Relaxed structures: Sc2TaNbO8

A uniaxial stress strained Sc2TaNbO8 along [001]. Positive strain is tensile. Indices refer to the conventional cell of the ordered crystal (P2). The atoms and the rest of the lattice relaxed, so that the only stress is the imposed one.

Sc2TaNbO8 (P2), -0.75% uniaxial strain along [001], relaxed in r2SCAN (VASP):
{"group": "P2", "cell": {"a": 4.838, "b": 5.705, "c": 5.076, "beta": 91.19}, "sites": [["Nb", "1c", 0.5, 0.3163, 0], ["O", "2e", 0.2361, 0.1155, 0.8443], ["O", "2e", 0.2368, 0.8867, 0.3436], ["O", "2e", 0.2812, 0.6061, 0.8137], ["O", "2e", 0.2831, 0.3954, 0.3139], ["Sc", "1a", 0, 0.8175, 0], ["Sc", "1b", 0, 0.1791, 0.5], ["Ta", "1d", 0.5, 0.6797, 0.5]]}

Sc2TaNbO8 (P2), -0.75% uniaxial strain along [001], relaxed in PBEsol (Quantum ESPRESSO):
{"group": "P2", "cell": {"a": 4.819, "b": 5.673, "c": 5.047, "beta": 91.17}, "sites": [["Nb", "1c", 0.5, 0.3163, 0], ["O", "2e", 0.2351, 0.1145, 0.8432], ["O", "2e", 0.2355, 0.8878, 0.3425], ["O", "2e", 0.2805, 0.6059, 0.8149], ["O", "2e", 0.2825, 0.3954, 0.3149], ["Sc", "1a", 0, 0.8178, 0], ["Sc", "1b", 0, 0.1789, 0.5], ["Ta", "1d", 0.5, 0.6797, 0.5]]}

Sc2TaNbO8 (P2), -0.75% uniaxial strain along [001], relaxed in PBE (CP2K):
{"group": "P2", "cell": {"a": 4.853, "b": 5.741, "c": 5.092, "beta": 91.18}, "sites": [["Nb", "1c", 0.5, 0.3158, 0], ["O", "2e", 0.2343, 0.1156, 0.8435], ["O", "2e", 0.2383, 0.8849, 0.3434], ["O", "2e", 0.2816, 0.6083, 0.8118], ["O", "2e", 0.2826, 0.3961, 0.3152], ["Sc", "1a", 0, 0.8153, 0], ["Sc", "1b", 0, 0.179, 0.5], ["Ta", "1d", 0.5, 0.6802, 0.5]]}

Sc2TaNbO8 (P2), -1.5% uniaxial strain along [001], relaxed in r2SCAN (VASP):
{"group": "P2", "cell": {"a": 4.855, "b": 5.712, "c": 5.037, "beta": 91.08}, "sites": [["Nb", "1c", 0.5, 0.3148, 0], ["O", "2e", 0.2364, 0.1148, 0.844], ["O", "2e", 0.2371, 0.8874, 0.3434], ["O", "2e", 0.2812, 0.6051, 0.8143], ["O", "2e", 0.2832, 0.3963, 0.3144], ["Sc", "1a", 0, 0.8163, 0], ["Sc", "1b", 0, 0.1805, 0.5], ["Ta", "1d", 0.5, 0.6812, 0.5]]}

Sc2TaNbO8 (P2), -1.5% uniaxial strain along [001], relaxed in PBEsol (Quantum ESPRESSO):
{"group": "P2", "cell": {"a": 4.836, "b": 5.679, "c": 5.008, "beta": 91.07}, "sites": [["Nb", "1c", 0.5, 0.3148, 0], ["O", "2e", 0.2353, 0.1137, 0.843], ["O", "2e", 0.2359, 0.8886, 0.3423], ["O", "2e", 0.2805, 0.6049, 0.8155], ["O", "2e", 0.2825, 0.3964, 0.3154], ["Sc", "1a", 0, 0.8165, 0], ["Sc", "1b", 0, 0.1804, 0.5], ["Ta", "1d", 0.5, 0.6812, 0.5]]}

Sc2TaNbO8 (P2), -1.5% uniaxial strain along [001], relaxed in PBE (CP2K):
{"group": "P2", "cell": {"a": 4.869, "b": 5.749, "c": 5.053, "beta": 91.09}, "sites": [["Nb", "1c", 0.5, 0.3143, 0], ["O", "2e", 0.2346, 0.1149, 0.8432], ["O", "2e", 0.2387, 0.8857, 0.3431], ["O", "2e", 0.2816, 0.6073, 0.8123], ["O", "2e", 0.2826, 0.3969, 0.3156], ["Sc", "1a", 0, 0.814, 0], ["Sc", "1b", 0, 0.1805, 0.5], ["Ta", "1d", 0.5, 0.6816, 0.5]]}

Sc2TaNbO8 (P2), -2.25% uniaxial strain along [001], relaxed in r2SCAN (VASP):
{"group": "P2", "cell": {"a": 4.872, "b": 5.719, "c": 4.999, "beta": 90.97}, "sites": [["Nb", "1c", 0.5, 0.3134, 0], ["O", "2e", 0.2366, 0.1141, 0.8439], ["O", "2e", 0.2374, 0.8881, 0.3432], ["O", "2e", 0.2812, 0.6042, 0.815], ["O", "2e", 0.2832, 0.3971, 0.315], ["Sc", "1a", 0, 0.8152, 0], ["Sc", "1b", 0, 0.1818, 0.5], ["Ta", "1d", 0.5, 0.6826, 0.5]]}

Sc2TaNbO8 (P2), -2.25% uniaxial strain along [001], relaxed in PBEsol (Quantum ESPRESSO):
{"group": "P2", "cell": {"a": 4.852, "b": 5.686, "c": 4.97, "beta": 90.95}, "sites": [["Nb", "1c", 0.5, 0.3133, 0], ["O", "2e", 0.2356, 0.1129, 0.8428], ["O", "2e", 0.2362, 0.8893, 0.3421], ["O", "2e", 0.2805, 0.604, 0.8162], ["O", "2e", 0.2826, 0.3972, 0.316], ["Sc", "1a", 0, 0.8153, 0], ["Sc", "1b", 0, 0.1818, 0.5], ["Ta", "1d", 0.5, 0.6827, 0.5]]}

Sc2TaNbO8 (P2), -2.25% uniaxial strain along [001], relaxed in PBE (CP2K):
{"group": "P2", "cell": {"a": 4.885, "b": 5.757, "c": 5.015, "beta": 90.99}, "sites": [["Nb", "1c", 0.5, 0.3129, 0], ["O", "2e", 0.2348, 0.1142, 0.843], ["O", "2e", 0.239, 0.8863, 0.3429], ["O", "2e", 0.2815, 0.6064, 0.813], ["O", "2e", 0.2826, 0.3977, 0.3161], ["Sc", "1a", 0, 0.8129, 0], ["Sc", "1b", 0, 0.1819, 0.5], ["Ta", "1d", 0.5, 0.683, 0.5]]}

Sc2TaNbO8 (P2), -2.25% uniaxial strain along [001], other dimensions held, relaxed in r2SCAN (VASP):
{"group": "P2", "cell": {"a": 4.821, "b": 5.699, "c": 4.999, "beta": 91.26}, "sites": [["Nb", "1c", 0.5, 0.3139, 0], ["O", "2e", 0.2369, 0.1121, 0.8432], ["O", "2e", 0.2377, 0.89, 0.3426], ["O", "2e", 0.2792, 0.6031, 0.8134], ["O", "2e", 0.2811, 0.3981, 0.3133], ["Sc", "1a", 0, 0.8151, 0], ["Sc", "1b", 0, 0.1822, 0.5], ["Ta", "1d", 0.5, 0.6822, 0.5]]}

Sc2TaNbO8 (P2), -2.25% uniaxial strain along [001], other dimensions held, relaxed in PBEsol (Quantum ESPRESSO):
{"group": "P2", "cell": {"a": 4.802, "b": 5.667, "c": 4.97, "beta": 91.25}, "sites": [["Nb", "1c", 0.5, 0.3136, 0], ["O", "2e", 0.236, 0.1108, 0.8421], ["O", "2e", 0.2366, 0.8915, 0.3414], ["O", "2e", 0.2783, 0.6027, 0.8143], ["O", "2e", 0.2803, 0.3984, 0.314], ["Sc", "1a", 0, 0.8151, 0], ["Sc", "1b", 0, 0.1823, 0.5], ["Ta", "1d", 0.5, 0.6824, 0.5]]}

Sc2TaNbO8 (P2), -2.25% uniaxial strain along [001], other dimensions held, relaxed in PBE (CP2K):
{"group": "P2", "cell": {"a": 4.836, "b": 5.734, "c": 5.015, "beta": 91.24}, "sites": [["Nb", "1c", 0.5, 0.3134, 0], ["O", "2e", 0.2349, 0.1123, 0.8425], ["O", "2e", 0.2393, 0.8881, 0.3423], ["O", "2e", 0.2798, 0.6053, 0.8116], ["O", "2e", 0.2804, 0.3987, 0.3146], ["Sc", "1a", 0, 0.8131, 0], ["Sc", "1b", 0, 0.1819, 0.5], ["Ta", "1d", 0.5, 0.6825, 0.5]]}
